Computed properties of HfTi2Nb3N6 (Pmm2)

The starting structure is that of TiN (Fm-3m), with 1/2 of the Ti replaced by Nb and 1/6 of the Ti replaced by Hf in one ordered arrangement.

Structure relaxed by PBE in a DFT program. Relaxed separately: the machine-learned potential PET-OMAD-S and r2SCAN.

Computing times, on virtual CPUs of a shared Intel Xeon (Granite Rapids) server
Method | k-points | One run
PBE | 10×7×3 | 2.3 min on 1 CPU
r2SCAN | 10×7×3 | 91 s on 1 CPU
PET-OMAD-S | n/a | under 1 s on 1 CPU
One run is the wall time to compute the 12-atom cell from scratch, at fixed geometry with those k-points, plus any analysis of its bands, orbitals and charges, which differs between methods.

The density of states is a broadened average over interpolated bands, and can be 20% or more from the value at the Fermi level itself. The k-mesh alone can make changes of about 3% in the density of states, so its trend here is hardly resolved.

Formation energy (eV/atom): PBE gives −1.336, PET-OMAD-S gives −1.577, r2SCAN gives −1.533
Volume per atom (Å³): PBE gives 10.63, PET-OMAD-S gives 10.31, r2SCAN gives 10.53
Density of states within 0.4 eV of E_F (states/eV per atom): PBE gives 0.41, r2SCAN gives 0.37

It has no band gap in PBE, and the states at the Fermi level are mainly Nb d and Ti d.

At 0 K, PET-OMAD-S finds it unstable against strain.

The crystal is orthorhombic (Pmm2). Its primitive cell in extended XYZ format, in Å:
12
Lattice="3.103 0 0 0 4.3757 0 0 0 9.3909" pbc="T T T"
N 0 2.188 9.344
N 1.551 0 1.74
N 0 2.188 3.105
N 1.551 0 4.665
N 0 2.188 6.258
N 1.551 0 7.762
Ti 0 0 3.195
Ti 0 0 6.125
Nb 0 0 0.142
Nb 1.551 2.188 1.523
Nb 1.551 2.188 4.687
Hf 1.551 2.188 7.801